Relaxed structures: Cu3In2AlO6

Films of Cu3In2AlO6 with (100) faces were cut to different thicknesses. Each has the bulk's composition, and bare surfaces. Indices refer to the conventional cell of the ordered crystal (C2/m). The in-plane lattice was held at the bulk's, and all atoms relaxed.

The (100) surface of Cu3In2AlO6 (C2/m), 5.1 Å film, relaxed in PBEsol:
12
Lattice="3.1368 0 0 0 9.3861 0 0 0 16.6352" pbc="T T F"
O 0 1.032 6.618
O 0 7.552 6.787
In 1.568 9.073 6.798
Cu 1.568 4.838 7.229
O 1.568 3.079 7.816
Al 0 1.892 8.318
Cu 0 6.585 8.318
O 1.568 0.706 8.819
Cu 1.568 8.333 9.406
In 1.568 4.097 9.837
O 0 5.618 9.848
O 0 2.753 10.018

The (100) surface of Cu3In2AlO6 (C2/m), 10.1 Å film, relaxed in PBEsol:
24
Lattice="3.1368 0 0 0 9.3861 0 0 0 21.6864" pbc="T T F"
O 0 1.029 6.582
O 0 7.587 6.756
In 1.568 9.044 6.816
Cu 1.568 4.8 7.251
O 1.568 3.071 7.93
Al 0 1.845 8.248
Cu 0 6.493 8.165
O 1.568 0.705 8.741
O 0 5.504 9.71
In 1.568 3.987 9.969
O 0 2.559 10.083
Cu 1.568 9.003 10.198
Cu 0 1.367 11.488
O 1.568 7.811 11.604
In 0 6.383 11.718
O 1.568 4.866 11.976
O 0 0.279 12.945
Al 1.568 8.525 13.438
Cu 1.568 3.877 13.521
O 0 7.3 13.757
Cu 0 5.57 14.436
In 0 1.326 14.871
O 1.568 2.783 14.931
O 1.568 9.341 15.105

The (100) surface of Cu3In2AlO6 (C2/m), 15.2 Å film, relaxed in PBEsol:
36
Lattice="3.1368 0 0 0 9.3861 0 0 0 26.7377" pbc="T T F"
O 0 1.033 6.587
O 0 7.592 6.745
In 1.568 9.048 6.812
Cu 1.568 4.796 7.245
O 1.568 3.068 7.934
Cu 0 6.491 8.149
Al 0 1.842 8.258
O 1.568 0.708 8.743
O 0 5.506 9.693
In 1.568 3.985 9.959
O 0 2.55 10.101
Cu 1.568 9.024 10.205
Cu 0 1.403 11.558
O 1.568 7.816 11.592
In 0 6.348 11.725
O 1.568 4.89 11.939
O 0 0.298 13.036
Cu 1.568 3.785 13.369
Al 1.568 8.478 13.369
O 0 7.271 13.702
O 1.568 2.679 14.799
In 0 1.221 15.013
O 1.568 9.139 15.145
Cu 0 6.167 15.18
Cu 1.568 7.932 16.532
O 0 5.019 16.636
In 1.568 3.585 16.778
O 0 2.063 17.045
O 1.568 6.862 17.995
Al 0 5.728 18.48
Cu 0 1.078 18.589
O 1.568 4.502 18.804
Cu 1.568 2.774 19.493
In 1.568 7.908 19.926
O 0 9.363 19.992
O 0 6.536 20.151
